Relaxed structures from a DFT study of Pb on Si's site in Si (Fd-3m); neutral

They can include metastable forms, forms that only their symmetry keeps from distorting, and reference structures, such as a clean host or a free molecule. Many lattices were held, and may come from another functional.

A supercell with the defect (1 Pb and 63 Si atoms), relaxed in r2SCAN:
64
Lattice="0 0 10.8796 0 -10.8796 0 10.8796 0 0" pbc="T T T"
Pb 0.681 -10.2 0.679
Si 6.121 -10.2 0.679
Si 3.433 -7.448 0.677
Si 8.808 -7.448 0.681
Si 0.681 -4.761 0.679
Si 6.121 -4.761 0.679
Si 3.433 -2.073 0.681
Si 8.808 -2.073 0.677
Si 4.76 -8.841 2.039
Si 2.037 -6.118 2.039
Si 7.462 -6.102 2.041
Si 4.776 -3.416 2.041
Si 10.201 -3.4 2.039
Si 7.478 -0.677 2.039
Si 10.077 -8.718 2.162
Si 2.16 -0.8 2.162
Si 3.433 -10.202 3.431
Si 8.808 -10.199 3.432
Si 6.119 -7.48 3.399
Si 0.679 -7.448 3.431
Si 3.401 -4.763 3.399
Si 8.84 -4.759 3.399
Si 0.683 -2.073 3.432
Si 6.122 -2.041 3.399
Si 2.037 -8.841 4.762
Si 7.462 -8.838 4.778
Si 4.758 -6.12 4.76
Si 10.198 -6.102 4.778
Si 2.04 -3.416 4.778
Si 7.48 -3.398 4.76
Si 4.776 -0.68 4.778
Si 10.201 -0.677 4.762
Si 0.681 -10.2 6.119
Si 6.121 -10.2 6.119
Si 3.401 -7.48 6.117
Si 8.84 -7.48 6.121
Si 0.681 -4.761 6.119
Si 6.121 -4.761 6.119
Si 3.401 -2.041 6.121
Si 8.84 -2.041 6.117
Si 4.776 -8.838 7.464
Si 10.201 -8.841 7.48
Si 2.04 -6.102 7.464
Si 7.48 -6.12 7.481
Si 4.758 -3.398 7.481
Si 10.198 -3.416 7.464
Si 2.037 -0.677 7.48
Si 7.462 -0.68 7.464
Si 3.433 -10.199 8.806
Si 8.808 -10.202 8.806
Si 6.122 -7.481 8.839
Si 0.683 -7.448 8.806
Si 3.401 -4.759 8.839
Si 8.84 -4.762 8.839
Si 0.679 -2.073 8.806
Si 6.119 -2.041 8.839
Si 2.16 -8.718 10.079
Si 10.078 -0.8 10.079
Si 7.478 -8.841 10.202
Si 4.776 -6.102 10.2
Si 10.201 -6.118 10.202
Si 2.037 -3.4 10.202
Si 7.462 -3.416 10.2
Si 4.76 -0.677 10.202

A supercell with the defect (1 Pb and 215 Si atoms), relaxed in r2SCAN:
216
Lattice="0 0 16.3194 0 -16.3194 0 16.3194 0 0" pbc="T T T"
Pb 0.678 -15.638 0.682
Si 6.125 -15.64 0.68
Si 11.554 -15.64 0.68
Si 3.439 -12.881 0.676
Si 8.84 -12.918 0.68
Si 14.24 -12.88 0.682
Si 0.68 -10.194 0.68
Si 6.138 -10.182 0.681
Si 11.542 -10.182 0.679
Si 3.402 -7.48 0.68
Si 8.84 -7.48 0.68
Si 14.278 -7.48 0.68
Si 0.68 -4.766 0.68
Si 6.137 -4.778 0.679
Si 11.542 -4.778 0.681
Si 3.439 -2.079 0.681
Si 14.241 -2.079 0.676
Si 8.84 -2.042 0.68
Si 4.762 -14.282 2.038
Si 10.197 -14.278 2.042
Si 2.037 -11.557 2.037
Si 7.481 -11.558 2.041
Si 12.891 -11.531 2.042
Si 4.761 -8.838 2.041
Si 10.191 -8.831 2.043
Si 15.638 -8.837 2.042
Si 2.041 -6.122 2.042
Si 7.487 -6.127 2.043
Si 12.918 -6.121 2.041
Si 4.788 -3.428 2.041
Si 10.198 -3.401 2.041
Si 15.642 -3.402 2.038
Si 7.481 -0.681 2.042
Si 12.917 -0.677 2.037
Si 15.51 -14.15 2.169
Si 2.166 -0.806 2.165
Si 3.439 -15.643 3.439
Si 8.84 -15.64 3.401
Si 14.24 -15.637 3.439
Si 0.678 -12.88 3.439
Si 6.12 -12.92 3.399
Si 11.555 -12.917 3.402
Si 3.4 -10.2 3.399
Si 8.839 -10.199 3.402
Si 14.277 -10.195 3.402
Si 0.68 -7.48 3.401
Si 6.121 -7.481 3.402
Si 11.559 -7.479 3.402
Si 3.403 -4.765 3.402
Si 8.841 -4.761 3.402
Si 14.28 -4.76 3.399
Si 0.684 -2.079 3.439
Si 6.125 -2.043 3.402
Si 11.56 -2.04 3.399
Si 2.037 -14.282 4.763
Si 7.481 -14.278 4.762
Si 12.891 -14.278 4.789
Si 4.759 -11.56 4.759
Si 10.197 -11.557 4.762
Si 15.638 -11.531 4.789
Si 2.04 -8.838 4.762
Si 7.479 -8.84 4.762
Si 12.917 -8.837 4.762
Si 4.762 -6.122 4.763
Si 10.2 -6.119 4.762
Si 15.638 -6.121 4.762
Si 2.041 -3.428 4.789
Si 7.482 -3.402 4.762
Si 12.92 -3.399 4.759
Si 4.788 -0.681 4.789
Si 10.198 -0.68 4.762
Si 15.642 -0.677 4.763
Si 0.68 -15.64 6.125
Si 6.138 -15.638 6.137
Si 11.542 -15.64 6.137
Si 3.4 -12.92 6.119
Si 8.839 -12.918 6.121
Si 14.277 -12.917 6.125
Si 0.681 -10.182 6.137
Si 6.12 -10.2 6.119
Si 11.559 -10.199 6.12
Si 3.402 -7.481 6.121
Si 8.84 -7.48 6.12
Si 14.278 -7.479 6.121
Si 0.679 -4.778 6.137
Si 6.121 -4.761 6.12
Si 11.56 -4.76 6.119
Si 3.403 -2.043 6.125
Si 8.841 -2.042 6.121
Si 14.28 -2.04 6.119
Si 4.761 -14.278 7.481
Si 10.191 -14.277 7.488
Si 15.638 -14.278 7.482
Si 2.04 -11.557 7.481
Si 7.479 -11.558 7.479
Si 12.917 -11.557 7.482
Si 4.761 -8.84 7.48
Si 10.199 -8.839 7.48
Si 15.637 -8.831 7.488
Si 2.042 -6.128 7.488
Si 7.48 -6.12 7.48
Si 12.918 -6.119 7.479
Si 4.762 -3.402 7.483
Si 10.2 -3.401 7.48
Si 15.638 -3.401 7.481
Si 2.041 -0.681 7.482
Si 7.488 -0.682 7.488
Si 12.917 -0.68 7.481
Si 3.402 -15.64 8.839
Si 8.84 -15.639 8.84
Si 14.278 -15.64 8.839
Si 0.68 -12.918 8.839
Si 6.121 -12.918 8.839
Si 11.559 -12.918 8.84
Si 3.402 -10.199 8.838
Si 8.84 -10.199 8.839
Si 14.278 -10.199 8.84
Si 0.68 -7.48 8.84
Si 6.121 -7.48 8.839
Si 11.559 -7.48 8.839
Si 3.402 -4.761 8.84
Si 8.84 -4.761 8.839
Si 14.278 -4.761 8.839
Si 0.68 -2.042 8.84
Si 6.121 -2.042 8.84
Si 11.559 -2.042 8.838
Si 2.041 -14.278 10.198
Si 7.487 -14.277 10.192
Si 12.917 -14.278 10.198
Si 4.762 -11.557 10.197
Si 10.2 -11.558 10.2
Si 15.638 -11.558 10.198
Si 2.042 -8.831 10.192
Si 7.48 -8.839 10.199
Si 12.918 -8.84 10.2
Si 4.761 -6.119 10.2
Si 10.199 -6.12 10.199
Si 15.637 -6.127 10.192
Si 2.04 -3.402 10.198
Si 7.479 -3.401 10.2
Si 12.917 -3.402 10.197
Si 4.762 -0.68 10.198
Si 10.191 -0.682 10.192
Si 15.638 -0.681 10.198
Si 6.137 -15.64 11.542
Si 11.542 -15.638 11.541
Si 0.679 -10.182 11.541
Si 0.681 -4.777 11.542
Si 0.68 -15.64 11.554
Si 3.403 -12.917 11.554
Si 8.841 -12.918 11.558
Si 14.28 -12.92 11.559
Si 6.121 -10.199 11.559
Si 11.56 -10.2 11.56
Si 3.402 -7.479 11.558
Si 8.84 -7.48 11.559
Si 14.278 -7.481 11.558
Si 6.12 -4.76 11.56
Si 11.559 -4.761 11.559
Si 3.4 -2.04 11.559
Si 8.839 -2.042 11.558
Si 14.277 -2.043 11.554
Si 4.788 -14.278 12.892
Si 10.198 -14.278 12.918
Si 15.642 -14.282 12.917
Si 7.482 -11.557 12.917
Si 12.92 -11.56 12.92
Si 2.041 -11.531 12.891
Si 4.762 -8.837 12.917
Si 10.2 -8.84 12.918
Si 15.638 -8.838 12.918
Si 2.04 -6.121 12.918
Si 7.479 -6.119 12.918
Si 12.917 -6.122 12.917
Si 4.759 -3.399 12.92
Si 10.197 -3.402 12.917
Si 15.638 -3.428 12.892
Si 2.037 -0.677 12.916
Si 7.481 -0.68 12.918
Si 12.89 -0.681 12.891
Si 3.439 -15.638 14.241
Si 14.241 -15.643 14.24
Si 0.684 -12.881 14.24
Si 0.679 -2.079 14.241
Si 8.84 -15.64 14.278
Si 6.125 -12.917 14.276
Si 11.56 -12.92 14.28
Si 3.403 -10.195 14.276
Si 8.841 -10.199 14.277
Si 14.28 -10.2 14.28
Si 0.68 -7.48 14.278
Si 6.121 -7.479 14.277
Si 11.559 -7.481 14.277
Si 3.4 -4.76 14.279
Si 8.839 -4.761 14.277
Si 14.277 -4.765 14.276
Si 6.12 -2.04 14.279
Si 11.555 -2.043 14.276
Si 2.166 -14.154 15.513
Si 15.514 -0.806 15.513
Si 7.481 -14.278 15.638
Si 12.917 -14.282 15.642
Si 10.198 -11.557 15.639
Si 15.642 -11.557 15.642
Si 4.788 -11.531 15.638
Si 2.041 -8.837 15.638
Si 7.488 -8.831 15.637
Si 12.917 -8.838 15.639
Si 4.762 -6.121 15.639
Si 10.191 -6.128 15.637
Si 15.638 -6.122 15.638
Si 2.037 -3.403 15.642
Si 7.481 -3.402 15.639
Si 12.89 -3.428 15.638
Si 4.763 -0.677 15.642
Si 10.197 -0.681 15.638

A supercell with the defect (1 Pb and 63 Si atoms), relaxed in HSE06 with r2SCAN's correction to the forces for the k-mesh:
64
Lattice="0 0 10.8634 0 -10.8634 0 10.8634 0 0" pbc="T T T"
Pb 0.681 -10.186 0.677
Si 6.112 -10.185 0.678
Si 3.428 -7.437 0.677
Si 8.795 -7.437 0.679
Si 0.68 -4.754 0.678
Si 6.112 -4.754 0.678
Si 3.428 -2.07 0.68
Si 8.795 -2.07 0.677
Si 4.753 -8.827 2.036
Si 2.034 -6.109 2.036
Si 7.451 -6.093 2.039
Si 4.769 -3.411 2.039
Si 10.185 -3.395 2.036
Si 7.467 -0.676 2.036
Si 10.065 -8.707 2.157
Si 2.155 -0.797 2.158
Si 3.428 -10.187 3.426
Si 8.795 -10.184 3.426
Si 6.11 -7.47 3.394
Si 0.679 -7.437 3.426
Si 3.396 -4.756 3.394
Si 8.828 -4.752 3.394
Si 0.681 -2.07 3.426
Si 6.113 -2.038 3.394
Si 2.034 -8.827 4.755
Si 7.451 -8.825 4.771
Si 4.751 -6.111 4.753
Si 10.183 -6.093 4.771
Si 2.037 -3.41 4.771
Si 7.469 -3.393 4.753
Si 4.768 -0.679 4.771
Si 10.185 -0.676 4.755
Si 0.68 -10.185 6.11
Si 6.112 -10.186 6.11
Si 3.396 -7.47 6.108
Si 8.828 -7.47 6.111
Si 0.68 -4.754 6.11
Si 6.112 -4.754 6.11
Si 3.396 -2.038 6.112
Si 8.827 -2.038 6.108
Si 4.769 -8.825 7.453
Si 10.185 -8.827 7.469
Si 2.037 -6.093 7.453
Si 7.469 -6.11 7.47
Si 4.751 -3.393 7.471
Si 10.183 -3.411 7.453
Si 2.034 -0.676 7.469
Si 7.451 -0.679 7.453
Si 3.428 -10.184 8.793
Si 8.795 -10.187 8.793
Si 6.114 -7.47 8.825
Si 0.681 -7.437 8.793
Si 3.396 -4.752 8.826
Si 8.827 -4.755 8.825
Si 0.678 -2.07 8.793
Si 6.11 -2.038 8.826
Si 2.155 -8.706 10.066
Si 10.064 -0.797 10.066
Si 7.467 -8.827 10.187
Si 4.768 -6.093 10.185
Si 10.185 -6.109 10.187
Si 2.034 -3.394 10.188
Si 7.451 -3.41 10.185
Si 4.752 -0.676 10.187

A supercell with the defect (1 Pb and 63 Si atoms), relaxed in PBEsol with r2SCAN's correction to the forces for the k-mesh:
64
Lattice="0 0 10.8716 0 -10.8716 0 10.8716 0 0" pbc="T T T"
Pb 0.68 -10.193 0.679
Si 6.116 -10.193 0.679
Si 3.431 -7.442 0.678
Si 8.801 -7.442 0.679
Si 0.68 -4.757 0.679
Si 6.116 -4.757 0.679
Si 3.432 -2.073 0.678
Si 8.801 -2.072 0.678
Si 4.756 -8.834 2.038
Si 2.036 -6.113 2.037
Si 7.457 -6.098 2.04
Si 4.773 -3.414 2.04
Si 10.193 -3.397 2.038
Si 7.472 -0.677 2.037
Si 10.068 -8.71 2.162
Si 2.16 -0.801 2.161
Si 3.431 -10.193 3.43
Si 8.801 -10.193 3.43
Si 6.115 -7.475 3.396
Si 0.68 -7.442 3.43
Si 3.398 -4.759 3.396
Si 8.834 -4.756 3.396
Si 0.681 -2.072 3.43
Si 6.118 -2.039 3.396
Si 2.036 -8.834 4.758
Si 7.457 -8.831 4.774
Si 4.755 -6.115 4.756
Si 10.19 -6.098 4.774
Si 2.038 -3.414 4.774
Si 7.474 -3.396 4.756
Si 4.773 -0.679 4.774
Si 10.193 -0.677 4.758
Si 0.68 -10.193 6.115
Si 6.116 -10.192 6.114
Si 3.398 -7.475 6.113
Si 8.834 -7.475 6.116
Si 0.68 -4.757 6.114
Si 6.116 -4.757 6.114
Si 3.398 -2.039 6.116
Si 8.834 -2.039 6.113
Si 4.773 -8.831 7.458
Si 10.193 -8.834 7.475
Si 2.038 -6.097 7.458
Si 7.474 -6.115 7.476
Si 4.754 -3.395 7.476
Si 10.19 -3.413 7.458
Si 2.036 -0.677 7.474
Si 7.456 -0.679 7.458
Si 3.432 -10.193 8.799
Si 8.8 -10.193 8.799
Si 6.118 -7.475 8.832
Si 0.681 -7.441 8.799
Si 3.398 -4.755 8.832
Si 8.834 -4.759 8.832
Si 0.681 -2.072 8.799
Si 6.114 -2.039 8.832
Si 2.16 -8.71 10.07
Si 10.069 -0.801 10.07
Si 7.472 -8.834 10.195
Si 4.773 -6.097 10.192
Si 10.193 -6.113 10.195
Si 2.036 -3.397 10.195
Si 7.456 -3.414 10.192
Si 4.756 -0.677 10.195
